Relaxed structures: Y2GeSiO7

In Y2GeSiO7, every Y atom was replaced by In or Lu. Each began in the structure of Y2GeSiO7, and the atoms and the lattice relaxed within its symmetry.

In2GeSiO7 (Pm), held on the lattice of Y2GeSiO7, relaxed in PBE (VASP):
{"group": "Pm", "cell": {"a": 5.209, "b": 8.155, "c": 7.521, "beta": 109.85}, "sites": [["Ge", "1a", 0.3173, 0, 0.3983], ["Ge", "1b", 0.2296, 0.5, 0.1559], ["In", "2c", 0.262, 0.2488, 0.7598], ["In", "2c", 0.7334, 0.2501, 0.2228], ["O", "1a", 0.0636, 0, 0.8102], ["O", "1a", 0.4869, 0, 0.6499], ["O", "1a", 0.5653, 0, 0.2851], ["O", "1b", 0.4445, 0.5, 0.7021], ["O", "1b", 0.5306, 0.5, 0.3632], ["O", "1b", 0.9074, 0.5, 0.1818], ["O", "2c", 0.1356, 0.1854, 0.3927], ["O", "2c", 0.3164, 0.3201, 0.0542], ["O", "2c", 0.6955, 0.1672, 0.9422], ["O", "2c", 0.8591, 0.33, 0.6333], ["Si", "1a", 0.7675, 0, 0.8427], ["Si", "1b", 0.6835, 0.5, 0.601]]}
